Relaxed structures: ZrTi2GeO8

One point defect at a time was put into ZrTi2GeO8: O vacancy (site 3 of 8); Ti interstitial. The perfect cell has 36 atoms. Its lattice was held, and the atoms relaxed.

ZrTi2GeO8 (Cm), relaxed in r2SCAN (VASP):
{"group": "Cm", "cell": {"a": 10.639, "b": 3.809, "c": 7.576, "beta": 110.88}, "sites": [["Ge", "2a", 0.2397, 0, 0.869], ["O", "2a", 0.052, 0, 0.7691], ["O", "2a", 0.0577, 0, 0.2859], ["O", "2a", 0.2117, 0, 0.1052], ["O", "2a", 0.2117, 0, 0.6071], ["O", "2a", 0.2751, 0.5, 0.8885], ["O", "2a", 0.3045, 0.5, 0.4029], ["O", "2a", 0.4279, 0, 0.9664], ["O", "2a", 0.4604, 0, 0.4765], ["Ti", "2a", 0.0053, 0, 0.4985], ["Ti", "2a", 0.2609, 0, 0.381], ["Zr", "2a", 0.4931, 0.5, 0.9999]]}

ZrTi2GeO8 (Cm), relaxed in PBEsol (Quantum ESPRESSO):
{"group": "Cm", "cell": {"a": 10.631, "b": 3.792, "c": 7.541, "beta": 110.77}, "sites": [["Ge", "2a", 0.2603, 0.5, 0.1315], ["O", "2a", 0.0405, 0.5, 0.524], ["O", "2a", 0.0715, 0.5, 0.0334], ["O", "2a", 0.1953, 0, 0.5969], ["O", "2a", 0.223, 0, 0.1106], ["O", "2a", 0.2889, 0.5, 0.8939], ["O", "2a", 0.2894, 0.5, 0.3947], ["O", "2a", 0.4421, 0.5, 0.7135], ["O", "2a", 0.4481, 0.5, 0.2313], ["Ti", "2a", 0.2391, 0.5, 0.6187], ["Ti", "2a", 0.4957, 0.5, 0.5024], ["Zr", "2a", 0.0061, 0, 0.9992]]}

A neutral O vacancy (site 3 of 8) in ZrTi2GeO8 (Cm), 36-atom cell, relaxed in r2SCAN (VASP):
35
Lattice="2.7751 0 -7.0499 -5.319 -5.7129 -0.056 -5.319 5.7129 -0.056" pbc="T T T"
O -0.622 -1.832 -6.347
O -5.878 0 -6.348
O -0.622 1.832 -6.347
O -2.769 -1.783 -5.127
O -8.064 0 -5.149
O -2.769 1.783 -5.127
Ti -6.144 0 -4.452
Ti -0.834 -1.879 -4.403
Ti -0.834 1.879 -4.403
O -5.756 -1.934 -4.309
O -5.756 1.934 -4.309
O -0.414 0 -4.172
O -4.286 -3.805 -3.732
O -4.323 0 -3.745
O -4.286 3.805 -3.732
Ti -3.893 -1.9 -3.601
Ti -9.143 0 -3.605
Ti -3.893 1.9 -3.601
O -7.257 0 -2.887
O -2.021 -1.909 -2.823
O -2.021 1.909 -2.823
O -4.166 -1.779 -1.664
O -9.311 0 -1.688
O -4.166 1.779 -1.664
Ge -7.55 0 -0.952
O -7.431 -1.978 -0.857
Ge -2.415 -1.853 -0.949
Ge -2.415 1.853 -0.949
O -7.431 1.978 -0.857
O -2.012 0 -0.829
O -5.937 -3.796 -0.303
O -5.937 3.796 -0.303
Zr -5.465 -1.873 -0.089
Zr -10.622 0 -0.113
Zr -5.465 1.873 -0.089

A neutral O vacancy (site 3 of 8) in ZrTi2GeO8 (Cm), 36-atom cell, relaxed in PBEsol (Quantum ESPRESSO):
35
Lattice="2.7608 0 -7.018 -5.3153 -5.6875 -0.0651 -5.3153 5.6875 -0.0651" pbc="T T T"
Zr -7.843 0 -7.141
O -0.646 -1.823 -6.318
O -5.89 0 -6.327
O -0.646 1.823 -6.318
O -2.779 -1.77 -5.108
O -8.067 0 -5.138
O -2.779 1.77 -5.108
Ti -0.843 -1.87 -4.382
Ti -6.145 0 -4.445
Ti -0.843 1.87 -4.382
O -5.758 -1.927 -4.301
O -5.758 1.927 -4.301
O -0.42 0 -4.156
O -4.299 -3.788 -3.727
O -4.334 0 -3.741
O -4.299 3.788 -3.727
Ti -3.907 -1.891 -3.601
Ti -9.15 0 -3.612
Ti -3.907 1.891 -3.601
O -7.263 0 -2.9
O -2.031 -1.902 -2.83
O -2.031 1.902 -2.83
O -4.167 -1.763 -1.668
O -9.308 0 -1.702
O -4.167 1.763 -1.668
Ge -2.415 -1.844 -0.953
Ge -7.54 0 -0.969
Ge -2.415 1.844 -0.953
O -7.412 -1.97 -0.862
O -7.412 1.97 -0.862
O -1.99 0 -0.823
O -5.922 -3.779 -0.307
O -5.922 3.779 -0.307
Zr -5.452 -1.868 -0.091
Zr -5.452 1.868 -0.091

A neutral Ti interstitial in ZrTi2GeO8 (Cm), 36-atom cell, relaxed in r2SCAN (VASP):
37
Lattice="2.7751 0 -7.0499 -5.319 -5.7129 -0.056 -5.319 5.7129 -0.056" pbc="T T T"
Zr -2.572 -5.668 -7.103
O -3.184 0.064 -7.062
Zr -2.556 -1.876 -7.014
Zr -2.523 1.984 -7
O -5.977 0.298 -6.405
O -0.525 -1.876 -6.308
O -0.545 1.735 -6.296
O -8.133 0.183 -5.129
O -2.663 -2.122 -5.031
O -2.721 2.065 -5.023
O -5.509 -1.83 -4.646
Ti -6.094 0.006 -4.496
Ti -0.773 -1.847 -4.339
Ti -0.764 2.003 -4.348
O -0.803 0.053 -4.248
O -5.731 1.87 -4.154
Ti 1.087 0.16 -3.766
O -4.165 0.019 -3.74
O -4.23 3.84 -3.698
Ti -3.814 -1.899 -3.563
Ti -3.908 1.848 -3.607
O -4.4 -3.686 -3.413
O -6.987 -0.521 -3.019
O -1.949 -1.875 -2.739
O -1.978 2.283 -2.704
Ti -8.253 -1.529 -2.216
O -4.417 5.517 -1.883
O -4.112 -1.729 -1.604
O -4.072 2.101 -1.631
Ge -2.378 -1.809 -0.929
O -2.036 0.035 -0.852
O -7.279 2.056 -0.895
Ge -7.644 0.325 -0.785
Ge -2.336 1.814 -0.849
O -7.477 -2.073 -0.557
O -5.838 -3.784 -0.418
O -5.98 3.865 -0.162

A neutral Ti interstitial in ZrTi2GeO8 (Cm), 36-atom cell, relaxed in PBEsol (Quantum ESPRESSO):
37
Lattice="2.7608 0 -7.018 -5.3153 -5.6875 -0.0651 -5.3153 5.6875 -0.0651" pbc="T T T"
Zr -2.576 -5.642 -7.059
O -3.183 0.062 -7.051
Zr -2.565 -1.865 -6.99
Zr -2.538 1.974 -6.976
O -5.986 0.296 -6.382
O -0.541 -1.881 -6.278
O -0.571 1.737 -6.267
O -8.139 0.19 -5.1
O -2.663 -2.103 -5.014
O -2.728 2.051 -5
O -5.506 -1.829 -4.644
Ti -6.099 0.005 -4.484
Ti -0.769 -1.841 -4.337
Ti -0.78 2.01 -4.338
O -0.786 0.063 -4.236
O -5.75 1.86 -4.13
O -4.185 0.017 -3.728
Ti 1.076 0.153 -3.731
O -4.238 3.831 -3.699
Ti -3.819 -1.89 -3.562
Ti -3.931 1.843 -3.604
O -4.421 -3.673 -3.417
O -6.993 -0.564 -3.032
O -1.959 -1.853 -2.752
O -1.984 2.276 -2.709
Ti -8.266 -1.555 -2.237
O -9.726 -0.192 -1.939
O -4.108 -1.728 -1.606
O -4.07 2.119 -1.635
Ge -2.374 -1.802 -0.937
O -7.249 2.049 -0.919
O -2.021 0.036 -0.835
Ge -7.644 0.311 -0.818
Ge -2.33 1.811 -0.847
O -7.462 -2.05 -0.57
O -5.825 -3.766 -0.426
O -5.975 3.851 -0.154
